Relaxed structures from a DFT study of BeO (P63mc)

They can include metastable forms, forms that only their symmetry keeps from distorting, and reference structures, such as a clean host or a free molecule. Many lattices were held, and may come from another functional.

The perfect crystal (BeO), relaxed in r2SCAN with the lattice free:
{"group": "P6_3mc", "cell": {"a": 2.693, "c": 4.374}, "sites": [["Be", "2b", "1/3", "2/3", 0.0001], ["O", "2b", "1/3", "2/3", 0.3779]]}
